Relaxed structures: Sc2InN3

Films of Sc2InN3 with (110) faces were cut to different thicknesses. Each has the bulk's composition, and bare surfaces. Indices refer to the conventional cell of the ordered crystal (I4/mmm). On the cubic axes of the simpler crystal in which Sc and In aren't told apart, (110) is of the type {100}. The in-plane lattice was held at the bulk's, and all atoms relaxed.

Sc2InN3 (I4/mmm), relaxed in PBE (GPAW):
{"group": "I4/mmm", "cell": {"a": 3.227, "c": 13.797}, "sites": [["In", "2a", 0, 0, 0], ["N", "2b", 0, 0, 0.5], ["N", "4e", 0, 0, 0.1718], ["Sc", "4e", 0, 0, 0.3317]]}

The (110) surface of Sc2InN3 (I4/mmm), 4.6 Å film, relaxed in PBE (GPAW):
12
Lattice="7.2662 -0.0004 0 -1.4333 4.3334 0 0 0 15.288" pbc="T T F"
N 0 0 6.443
In -0.717 2.167 6.497
Sc 2.181 0.721 6.581
N 4.301 1.422 6.591
N 1.532 2.911 6.591
Sc 3.652 3.612 6.581
N 2.249 0.744 8.697
Sc 4.369 1.445 8.707
Sc 1.464 2.888 8.707
N 3.584 3.589 8.697
In 0 0 8.791
N -0.717 2.167 8.845

The (110) surface of Sc2InN3 (I4/mmm), 6.9 Å film, relaxed in PBE (GPAW):
18
Lattice="7.2662 -0.0004 0 -1.4333 4.3334 0 0 0 17.576" pbc="T T F"
In -0.717 2.167 6.448
N 0 0 6.456
Sc 2.216 0.733 6.61
N 4.287 1.418 6.58
N 1.546 2.915 6.58
Sc 3.617 3.6 6.61
In 0 0 8.788
N 2.244 0.742 8.788
Sc 4.405 1.457 8.788
N -0.717 2.167 8.788
Sc 1.428 2.876 8.788
N 3.589 3.591 8.788
Sc 2.216 0.733 10.966
N 4.287 1.418 10.996
N 1.546 2.915 10.996
Sc 3.617 3.6 10.966
N 0 0 11.12
In -0.717 2.167 11.128

The (110) surface of Sc2InN3 (I4/mmm), 9.2 Å film, relaxed in PBE (GPAW):
24
Lattice="7.2662 -0.0004 0 -1.4333 4.3334 0 0 0 19.864" pbc="T T F"
N 0 0 6.437
In -0.717 2.167 6.447
Sc 2.217 0.733 6.614
N 4.293 1.42 6.596
N 1.54 2.913 6.596
Sc 3.616 3.6 6.614
In 0 0 8.75
N 2.249 0.744 8.779
Sc 4.379 1.449 8.801
N -0.717 2.167 8.802
Sc 1.453 2.884 8.801
N 3.584 3.589 8.779
N 0 0 11.062
Sc 2.17 0.718 11.063
N 4.301 1.422 11.085
In -0.717 2.167 11.114
N 1.532 2.911 11.085
Sc 3.663 3.615 11.063
N 2.256 0.746 13.268
Sc 4.333 1.433 13.25
Sc 1.5 2.9 13.25
N 3.577 3.587 13.268
In 0 0 13.417
N -0.717 2.167 13.427
